Relaxed structures: Sc2Ge2Te5

In Sc2Ge2Te5, one Ge atom in 8 was replaced by Al, Ga or In. All runs used one cell of 36 atoms, in which the atoms and the lattice relaxed.

Al substituting for Ge in Sc2Ge2Te5 (P-3m1), 1 in 8, spin-polarized, relaxed in rVV10:
{"group": "P3m1", "cell": {"a": 8.443, "c": 17.263}, "sites": [["Al", "1a", 0, 0, 0.8949], ["Ge", "1c", "2/3", "1/3", 0.0954], ["Ge", "3d", 0.1674, 0.3347, 0.1036], ["Ge", "3d", 0.501, 0.0019, 0.8983], ["Sc", "1b", "1/3", "2/3", 0.3166], ["Sc", "1b", "1/3", "2/3", 0.684], ["Sc", "3d", 0.3322, 0.1661, 0.6811], ["Sc", "3d", 0.3334, 0.1667, 0.3191], ["Te", "1a", 0, 0, 0.2079], ["Te", "1a", 0, 0, 0.5928], ["Te", "1b", "1/3", "2/3", 0.0005], ["Te", "1c", "2/3", "1/3", 0.4067], ["Te", "1c", "2/3", "1/3", 0.7925], ["Te", "3d", 0.0022, 0.5011, 0.5952], ["Te", "3d", 0.1631, 0.3263, 0.7936], ["Te", "3d", 0.1672, 0.3345, 0.4057], ["Te", "3d", 0.3286, 0.1643, 0.9987], ["Te", "3d", 0.5009, 0.0019, 0.2076]]}

Ga substituting for Ge in Sc2Ge2Te5 (P-3m1), 1 in 8, relaxed in rVV10:
{"group": "P3m1", "cell": {"a": 8.451, "c": 17.283}, "sites": [["Ga", "1a", 0, 0, 0.8947], ["Ge", "1c", "2/3", "1/3", 0.0967], ["Ge", "3d", 0, 0.5, 0.8975], ["Ge", "3d", 0.1668, 0.3336, 0.1035], ["Sc", "1b", "1/3", "2/3", 0.3176], ["Sc", "1b", "1/3", "2/3", 0.6815], ["Sc", "3d", 0.3326, 0.1663, 0.6812], ["Sc", "3d", 0.334, 0.167, 0.3191], ["Te", "1a", 0, 0, 0.2079], ["Te", "1a", 0, 0, 0.5936], ["Te", "1b", "1/3", "2/3", 0.0003], ["Te", "1c", "2/3", "1/3", 0.4068], ["Te", "1c", "2/3", "1/3", 0.7927], ["Te", "3d", 0.0005, 0.5003, 0.2094], ["Te", "3d", 0.1665, 0.3331, 0.4059], ["Te", "3d", 0.1682, 0.3363, 0.7906], ["Te", "3d", 0.3363, 0.1681, 0.0015], ["Te", "3d", 0.5006, 0.0012, 0.5941]]}

In substituting for Ge in Sc2Ge2Te5 (P-3m1), 1 in 8, relaxed in rVV10:
{"group": "P3m1", "cell": {"a": 8.478, "c": 17.323}, "sites": [["Ge", "1c", "2/3", "1/3", 0.1008], ["Ge", "3d", 0.1676, 0.3352, 0.1044], ["Ge", "3d", 0.5003, 0.0006, 0.8978], ["In", "1a", 0, 0, 0.8955], ["Sc", "1b", "1/3", "2/3", 0.3186], ["Sc", "1b", "1/3", "2/3", 0.678], ["Sc", "3d", 0.3331, 0.1666, 0.3193], ["Sc", "3d", 0.3333, 0.1667, 0.6803], ["Te", "1a", 0, 0, 0.2077], ["Te", "1a", 0, 0, 0.5937], ["Te", "1b", "1/3", "2/3", 0.0003], ["Te", "1c", "2/3", "1/3", 0.4058], ["Te", "1c", "2/3", "1/3", 0.7926], ["Te", "3d", 0.0017, 0.5009, 0.21], ["Te", "3d", 0.1663, 0.3326, 0.4058], ["Te", "3d", 0.1708, 0.3416, 0.7882], ["Te", "3d", 0.3421, 0.171, 0.0036], ["Te", "3d", 0.5015, 0.003, 0.593]]}
